Monoclinic ScNaV2O7 from first principles

ScNaV2O7 was modelled from ScAgV2O7 (C2) by replacing Ag by Na.

Method
The geometry is from HSE06 (VASP, 520 eV cutoff) under symmetry constraints. Single-point runs followed with local-orbital PBEsol+U (SIESTA; U = 5.5 eV on Cu 3d, U = 3.5 eV on V 3d). Values from r2SCAN (VASP) and the machine-learned potential PET-OMat-S+D3(BJ) follow a separate relaxation.

Computing times, on virtual CPUs of a shared Intel Xeon server
Method | k-points | One run
HSE06 (VASP) | 3×3×3 | not given
r2SCAN (VASP) | 5×5×5 | not given
PBEsol+U (SIESTA) | 5×5×5 | 90 s on 4 CPUs
mBJ (VASP) | 5×5×5 | not given
r2SCAN-L (VASP) | 5×5×5 | not given
DD-r2SCANH (VASP) | 3×3×3 | not given
PET-OMat-S+D3(BJ) | n/a | under 1 s on 1 CPU
One run is the wall time to compute the 11-atom cell from scratch, at fixed geometry with those k-points, plus any analysis of its bands, orbitals and charges, which differs between methods. One run of DD-r2SCANH (VASP) leaves out the run for its permittivity. Semilocal runs correct the energies, forces and stresses of HSE06 (VASP) for a coarse k-mesh, and a single run's time leaves them out.

The HSE06 k-mesh is coarse, which can put its gap about 0.05 eV off.

Structure
The crystal is monoclinic (C2). Its primitive cell in extended XYZ format, in Å:
11
Lattice="3.6311 -4.3591 0.0348 3.6311 4.3591 0.0348 -1.1662 0 4.7346" pbc="T T T"
O 3.048 -2.625 2.402
O 4.201 2.481 1.395
O 1.894 2.481 3.409
O 4.527 -0.52 1.238
O 1.569 -0.52 3.566
O 4.356 1.236 3.872
O 1.74 1.236 0.932
Sc 3.631 0.946 0.035
V 4.665 -2.002 2.006
V 1.431 -2.002 2.798
Na 3.631 4.299 0.035

Na has 4 O at 2.34 to 2.36 Å; Sc has 6 O at 2.10 to 2.13 Å; V has 4 O at 1.67 to 1.78 Å.

Properties
Band gap (eV): HSE06 gives 4.78, r2SCAN gives 3.49, PBEsol+U gives 3.38
Formation energy (eV/atom): HSE06 gives −2.786, r2SCAN gives −2.894
Volume per atom (Å³): HSE06 gives 13.66, r2SCAN gives 13.62, PET-OMat-S+D3(BJ) gives 13.87
Harmonic-mean electron mass (m_e): r2SCAN gives 1.961

In HSE06 the gap is nearly direct.

Stability
At 0 K, PET-OMat-S+D3(BJ) finds it unstable against strain.